Relaxed structures: SnPtSSe3

In SnPtSSe3, one Se atom in 12 (site 1 of 3) was replaced by P or Cl. All runs used one cell of 24 atoms, in which the atoms and the lattice relaxed.

P substituting for Se (site 1 of 3) in SnPtSSe3 (P3m1), 1 in 12, relaxed in PBE+D3(BJ) (GPAW):
{"group": "P3m1", "cell": {"a": 7.552, "c": 10.373}, "sites": [["P", "1a", 0, 0, 0.6135], ["Pt", "1c", "2/3", "1/3", 0.5109], ["Pt", "3d", 0.1647, 0.3294, 0.513], ["S", "1b", "1/3", "2/3", 0.8494], ["S", "3d", 0.3247, 0.1624, 0.844], ["Se", "1a", 0, 0, 0.1434], ["Se", "1b", "1/3", "2/3", 0.3814], ["Se", "3d", 0.0004, 0.5002, 0.6324], ["Se", "3d", 0.3316, 0.1658, 0.3891], ["Se", "3d", 0.5022, 0.0045, 0.1405], ["Sn", "1c", "2/3", "1/3", 0.9793], ["Sn", "3d", 0.1664, 0.3328, 0.9883]]}

Cl substituting for Se (site 1 of 3) in SnPtSSe3 (P3m1), 1 in 12, relaxed in PBE+D3(BJ) (GPAW):
{"group": "P3m1", "cell": {"a": 7.532, "c": 10.653}, "sites": [["Cl", "1a", 0, 0, 0.6204], ["Pt", "1c", "2/3", "1/3", 0.5021], ["Pt", "3d", 0.169, 0.3381, 0.4991], ["S", "1b", "1/3", "2/3", 0.8567], ["S", "3d", 0.3321, 0.166, 0.8572], ["Se", "1a", 0, 0, 0.1446], ["Se", "1b", "1/3", "2/3", 0.3845], ["Se", "3d", 0.0002, 0.5001, 0.6227], ["Se", "3d", 0.0058, 0.5029, 0.1469], ["Se", "3d", 0.3351, 0.1676, 0.3794], ["Sn", "1c", "2/3", "1/3", 0.9959], ["Sn", "3d", 0.1665, 0.3331, 0.9932]]}
